Relaxed structures: GaAlSb2

In GaAlSb2, a fraction x of the Al atoms was replaced by In. Every composition used one cell of 16 atoms with 4 of these sites, and the atoms and the lattice relaxed.

GaAlSb2 (R3m), relaxed in LDA:
{"group": "R3m", "cell": {"a": 4.298, "c": 21.061}, "sites": [["Al", "3a", 0, 0, 0.0001], ["Ga", "3a", 0, 0, 0.4999], ["Sb", "3a", 0, 0, 0.3754], ["Sb", "3a", 0, 0, 0.8745]]}

Ga2AlInSb4 (Pm), relaxed in LDA:
{"group": "Pm", "cell": {"a": 7.551, "b": 4.355, "c": 7.562, "beta": 109.44}, "sites": [["Al", "1b", 0.5013, 0.5, 0.0012], ["Ga", "1a", 0.5, 0, 0.5003], ["Ga", "1b", 0.9994, 0.5, 0.4993], ["In", "1a", 0.999, 0, 0.0004], ["Sb", "1a", 0.1291, 0, 0.3871], ["Sb", "1a", 0.6125, 0, 0.8696], ["Sb", "1b", 0.1331, 0.5, 0.8651], ["Sb", "1b", 0.6255, 0.5, 0.3771]]}

GaInSb2 (R3m), relaxed in LDA:
{"group": "R3m", "cell": {"a": 4.418, "c": 21.724}, "sites": [["Ga", "3a", 0, 0, 0.5002], ["In", "3a", 0, 0, 0.9992], ["Sb", "3a", 0, 0, 0.3797], ["Sb", "3a", 0, 0, 0.8709]]}
